Relaxed structures: ScTiPd2

Films of ScTiPd2 with (110) faces were cut to different thicknesses. Each has the bulk's composition, and bare surfaces. The in-plane lattice was held at the bulk's, and all atoms relaxed.

The (110) surface of ScTiPd2 (P4/mmm), 4.5 Å film, relaxed in r2SCAN:
8
Lattice="6.7106 0 0 0 4.4867 0 0 0 15.2324" pbc="T T F"
Sc 0 2.243 6.429
Ti 3.355 2.243 6.518
Pd 1.808 0 6.725
Pd 4.903 0 6.725
Pd 1.808 2.243 8.507
Pd 4.903 2.243 8.507
Ti 3.355 0 8.715
Sc 0 0 8.804

The (110) surface of ScTiPd2 (P4/mmm), 4.5 Å film, relaxed in PBEsol:
8
Lattice="6.6667 0 0 0 4.4411 0 0 0 15.2324" pbc="T T F"
Sc 0 2.221 6.425
Ti 3.333 2.221 6.516
Pd 1.788 0 6.734
Pd 4.879 0 6.734
Pd 1.788 2.221 8.498
Pd 4.879 2.221 8.498
Ti 3.333 0 8.716
Sc 0 0 8.807

The (110) surface of ScTiPd2 (P4/mmm), 6.7 Å film, relaxed in r2SCAN:
12
Lattice="6.7106 0 0 0 4.4867 0 0 0 17.4647" pbc="T T F"
Sc 0 2.243 6.397
Ti 3.355 2.243 6.486
Pd 1.819 0 6.714
Pd 4.892 0 6.714
Sc 0 0 8.732
Ti 3.355 0 8.732
Pd 1.913 2.243 8.732
Pd 4.798 2.243 8.732
Pd 1.819 0 10.751
Pd 4.892 0 10.751
Ti 3.355 2.243 10.979
Sc 0 2.243 11.067

The (110) surface of ScTiPd2 (P4/mmm), 6.7 Å film, relaxed in PBEsol:
12
Lattice="6.6667 0 0 0 4.4411 0 0 0 17.4647" pbc="T T F"
Sc 0 2.221 6.409
Ti 3.333 2.221 6.499
Pd 1.8 0 6.723
Pd 4.867 0 6.723
Sc 0 0 8.732
Ti 3.333 0 8.732
Pd 1.891 2.221 8.732
Pd 4.776 2.221 8.732
Pd 1.8 0 10.742
Pd 4.867 0 10.742
Ti 3.333 2.221 10.965
Sc 0 2.221 11.055

The (110) surface of ScTiPd2 (P4/mmm), 8.9 Å film, relaxed in r2SCAN:
16
Lattice="6.7106 0 0 0 4.4867 0 0 0 19.6971" pbc="T T F"
Sc 0 2.243 6.391
Ti 3.355 2.243 6.485
Pd 1.811 0 6.72
Pd 4.899 0 6.72
Sc 0 0 8.736
Ti 3.355 0 8.743
Pd 1.903 2.243 8.696
Pd 4.808 2.243 8.696
Pd 1.903 0 11.001
Pd 4.808 0 11.001
Sc 0 2.243 10.961
Ti 3.355 2.243 10.954
Pd 1.811 2.243 12.977
Pd 4.899 2.243 12.977
Ti 3.355 0 13.213
Sc 0 0 13.306

The (110) surface of ScTiPd2 (P4/mmm), 8.9 Å film, relaxed in PBEsol:
16
Lattice="6.6667 0 0 0 4.4411 0 0 0 19.6971" pbc="T T F"
Sc 0 2.221 6.41
Ti 3.333 2.221 6.511
Pd 1.794 0 6.737
Pd 4.872 0 6.737
Sc 0 0 8.748
Pd 1.871 2.221 8.7
Pd 4.796 2.221 8.7
Ti 3.333 0 8.758
Sc 0 2.221 10.949
Ti 3.333 2.221 10.939
Pd 1.871 0 10.997
Pd 4.796 0 10.997
Pd 1.794 2.221 12.96
Pd 4.872 2.221 12.96
Ti 3.333 0 13.186
Sc 0 0 13.287
